Relaxed structures: ZrSiC2

The amount of N in ZrSiC2 was varied, by putting it in place of one C atom (3-fold site) in cells of 32 and 8 atoms. In each cell the atoms and the lattice relaxed.

N substituting for C (3-fold site) in ZrSiC2 (P63mc), 6.25% N, relaxed in r2SCAN (VASP):
{"group": "P3m1", "cell": {"a": 6.585, "c": 11.297}, "sites": [["C", "1b", "1/3", "2/3", 0.2354], ["C", "1c", "2/3", "1/3", 0.0204], ["C", "1c", "2/3", "1/3", 0.5183], ["C", "3d", 0.1641, 0.3282, 0.0181], ["C", "3d", 0.1667, 0.3333, 0.5193], ["C", "3d", 0.333, 0.1665, 0.2367], ["C", "3d", 0.5007, 0.0014, 0.737], ["N", "1a", 0, 0, 0.7319], ["Si", "1c", "2/3", "1/3", 0.1872], ["Si", "1c", "2/3", "1/3", 0.6846], ["Si", "3d", 0.1661, 0.3321, 0.186], ["Si", "3d", 0.1701, 0.3403, 0.6829], ["Zr", "1a", 0, 0, 0.931], ["Zr", "1b", "1/3", "2/3", 0.4353], ["Zr", "3d", 0.3336, 0.1668, 0.436], ["Zr", "3d", 0.5004, 0.0008, 0.9387]]}

N substituting for C (3-fold site) in ZrSiC2 (P63mc), 6.25% N, relaxed in PBEsol (VASP):
{"group": "P3m1", "cell": {"a": 6.542, "c": 11.276}, "sites": [["C", "1b", "1/3", "2/3", 0.2354], ["C", "1c", "2/3", "1/3", 0.0205], ["C", "1c", "2/3", "1/3", 0.5184], ["C", "3d", 0.164, 0.328, 0.0181], ["C", "3d", 0.1667, 0.3333, 0.5191], ["C", "3d", 0.333, 0.1665, 0.2368], ["C", "3d", 0.5007, 0.0015, 0.7372], ["N", "1a", 0, 0, 0.7317], ["Si", "1c", "2/3", "1/3", 0.1881], ["Si", "1c", "2/3", "1/3", 0.6855], ["Si", "3d", 0.1661, 0.3323, 0.1868], ["Si", "3d", 0.1698, 0.3396, 0.6836], ["Zr", "1a", 0, 0, 0.9298], ["Zr", "1b", "1/3", "2/3", 0.4345], ["Zr", "3d", 0.3336, 0.1668, 0.4351], ["Zr", "3d", 0.5004, 0.0008, 0.9378]]}

N substituting for C (3-fold site) in ZrSiC2 (P63mc), 25% N, relaxed in r2SCAN (VASP):
8
Lattice="3.2889 0 0 -1.6445 2.8483 0 0 0 11.2825" pbc="T T T"
C 0 0 0.206
Si 0 0 2.106
C 0 1.899 2.667
Zr 0 1.899 4.925
C 0 0 5.897
Si 0 0 7.689
N 1.644 0.949 8.286
Zr 1.644 0.949 10.555

N substituting for C (3-fold site) in ZrSiC2 (P63mc), 25% N, relaxed in PBEsol (VASP):
8
Lattice="3.2659 0 0 -1.633 2.8284 0 0 0 11.2644" pbc="T T T"
C 0 0 0.207
Si 0 0 2.113
C 0 1.886 2.664
Zr 0 1.886 4.908
C 0 0 5.885
Si 0 0 7.689
N 1.633 0.943 8.274
Zr 1.633 0.943 10.524
